Crystal record: B7P2AsSb4 (R3m)

B7P2AsSb4 was derived from Al7P2AsSb4 (R3m; itself made from AlSb by substitution) by replacing Al by B.

Structure relaxed by r2SCAN in the program VASP. Also run on that structure: G0W0@HSE06 (VASP). Relaxed separately: PBEsol (VASP).

Computing times, on virtual CPUs of a shared Intel Xeon server
Method | k-points | One run
r2SCAN (VASP) | 7×7×7 | 1.9 min on 4 CPUs
PBEsol (VASP) | 7×7×7 | 2.1 min on 2 CPUs
MS1 (VASP) | 7×7×7 | 7.2 min on 1 CPU
HSE06 (VASP) | 4×4×4 | 10 min on 16 CPUs
G0W0@HSE06 (VASP) | 3×3×3 | 58 min on 16 CPUs
One run is the wall time to compute the 14-atom cell from scratch, at fixed geometry with those k-points, plus any analysis of its bands, orbitals and charges, which differs between methods.

The G0W0@HSE06 k-mesh misses a band edge, which was reached by a step of 0.22 eV along the r2SCAN bands. Spin-orbit coupling is left out of the properties listed below, though the crystal holds Sb. The formation energy's elemental references include orthorhombic P.

The crystal is trigonal (R3m). Its primitive cell in fractional coordinates:
a, b, c = 3.538, 3.538, 20.324 Å; α, β, γ = 90°, 94.99°, 120°
B 0.0126 0.0063 0.019
B 0.5775 0.2887 0.8662
B 0.1427 0.5713 0.714
B 0.707 0.8535 0.5605
B 0.284 0.142 0.426
B 0.8479 0.424 0.2719
B 0.4303 0.7151 0.1454
P 0.4948 0.7474 0.2423
P 0.0764 0.0382 0.1146
As 0.3518 0.1759 0.5277
Sb 0.6518 0.3259 0.9777
Sb 0.2172 0.6086 0.8258
Sb 0.7824 0.8912 0.6736
Sb 0.9236 0.4618 0.3854

Band gap (eV): r2SCAN gives 0.48, G0W0@HSE06 gives 1.05, PBEsol gives 0.20
Formation energy (eV/atom): r2SCAN gives 0.166, PBEsol gives 0.214
Volume per atom (Å³): r2SCAN gives 15.66, PBEsol gives 15.48
Harmonic-mean electron mass (m_e): r2SCAN gives 0.402

In r2SCAN the gap is indirect; the valence edge is mainly B p and Sb p.

At 0 K, the machine-learned potential PET-MAD-S 1.6 finds no imaginary vibration in a supercell of 56 atoms. In r2SCAN it is unstable against its elements.